Orthorhombic Ca3ZnCd3 from first principles

This crystal was derived from Ca3Zn4 (Immm) by replacing 75% of the Zn by Cd in an ordered pattern.

The geometry is from r2SCAN (our DFT code, 500 eV cutoff) under symmetry constraints. Values from PBEsol (our DFT code), the machine-learned potential PET-MAD-S 1.6 and BEEF-vdW (VASP) follow a separate relaxation.

Computing times, on virtual CPUs of a shared AMD EPYC server
Method | k-points | One run
r2SCAN (our DFT code) | 9×9×9 | 3.6 min on 1 CPU
PBEsol (our DFT code) | 9×9×9 | 2 min on 1 CPU
BEEF-vdW (VASP) | 9×9×9 | not given
PET-MAD-S 1.6 | n/a | under 1 s on 1 CPU
One run is the wall time to compute the 7-atom cell from scratch, at fixed geometry with those k-points, plus any analysis of its bands, orbitals and charges, which differs between methods.

BEEF-vdW is a GGA with nonlocal correlation for dispersion forces, fitted with surface chemistry in mind. The density of states is a broadened average over interpolated bands, and can be 20% or more from the value at the Fermi level itself.

The crystal is orthorhombic (Imm2). Its primitive cell in POSCAR format:
Ca3ZnCd3
1.0
-3.8279 0 0
0 4.8726 0
1.914 -2.4363 -10.1414
Ca Zn Cd
3 1 3
Direct
0.0039 0.0039 0.0079
0.1879 0.6879 0.3759
0.8067 0.3067 0.6135
0.5678 0.5678 0.1357
0.4376 0.4376 0.8753
0.3587 0.8587 0.7175
0.6372 0.1372 0.2744

Property | Method and value
Formation energy (eV/atom) | r2SCAN gives −0.316, PBEsol gives −0.293, PET-MAD-S 1.6 gives −0.316, BEEF-vdW gives −0.299
Volume per atom (Å³) | r2SCAN gives 27.02, PBEsol gives 25.98, PET-MAD-S 1.6 gives 26.89, BEEF-vdW gives 28.51
Bulk modulus (GPa) | r2SCAN gives 35, PBEsol gives 35, PET-MAD-S 1.6 gives 34
Density of states within 0.4 eV of E_F (states/eV per atom) | r2SCAN gives 0.61, PBEsol gives 0.66, BEEF-vdW gives 0.69
Shear modulus (GPa) | r2SCAN gives 18, PBEsol gives 17, PET-MAD-S 1.6 gives 17
Debye temperature from elasticity (K) | r2SCAN gives 216, PBEsol gives 212, PET-MAD-S 1.6 gives 215

It has no band gap in r2SCAN, and the states at the Fermi level are mainly Cd p and Ca d.

At 0 K, PBEsol finds no imaginary vibration at the zone centre, though PET-MAD-S 1.6 finds a vibration that is very soft or unstable.